Crystal record: Sr3Sc2Cr2As2O5 (I4/mmm)

Sr3Sc2Cr2As2O5 was derived from Ba3Sc2Cr2As2O5 (I4/mmm) by replacing Ba by Sr.

Structure relaxed by PBEsol in the program VASP. Relaxed separately: the machine-learned potential SevenNet-l3i5.

Computing times, on virtual CPUs of a shared AMD EPYC server
Method | k-points | One run
PBEsol (VASP) | 7×7×7 | not given
r2SCAN (VASP) | 7×7×7 | not given
SevenNet-l3i5 | n/a | under 1 s on 1 CPU
PBEsol+DMFT (w2dynamics) | 8×8×8 | 18 min on 8 CPUs
One run is the wall time to compute the 14-atom cell from scratch, at fixed geometry with those k-points, plus any analysis of its bands, orbitals and charges, which differs between methods. DMFT's k-points and times are for primitive cells, which can have fewer atoms, and one run covers its bands and all the iterations of its loop.

The density of states is a broadened average over interpolated bands, and can be 20% or more from the value at the Fermi level itself. Bulk Sr3Sc2Cr2As2O5 was computed with one antiparallel order, which can lower its symmetry. At its relaxed geometry under PBEsol, the parallel order ends about 100 meV per magnetic atom higher, and no other order was tried.

Tetragonal, I4/mmm (No. 139), with a = 4.054 Å, c = 27.066 Å
O 2b (0, 0, 1/2), 8g (0, 1/2, 0.0828)
Sc 4e (0, 0, 0.4270)
Cr 4d (0, 1/2, 1/4)
As 4e (0, 0, 0.3026)
Sr 2a (0, 0, 0), 4e (0, 0, 0.1380)

At 0 K, SevenNet-l3i5 finds it unstable, with imaginary vibration at the zone centre (down to 50i cm⁻¹).

Property | Method and value
Formation energy (eV/atom) | PBEsol gives −2.309
Volume per atom (Å³) | PBEsol gives 15.89, SevenNet-l3i5 gives 17.30
Bulk modulus (GPa) | SevenNet-l3i5 gives 92
Density of states within 0.4 eV of E_F (states/eV per atom) | PBEsol gives 0.27

It has no band gap in PBEsol, and the states at the Fermi level are mainly Cr d. Dynamical mean-field theory (PBEsol+DMFT in w2dynamics; U = 5.7 eV and J = 0.7 eV on Cr d; a static U of 2 eV on As p and 8 eV on O p) describes the paramagnet at 600 K. Such results depend on U and J, and some true Mott insulators stay metals. The paramagnet is a bad metal, in which d electrons of Cr scatter too strongly to form quasiparticles, so it has no mass enhancement. It has unscreened d moments of up to 3.4 μB.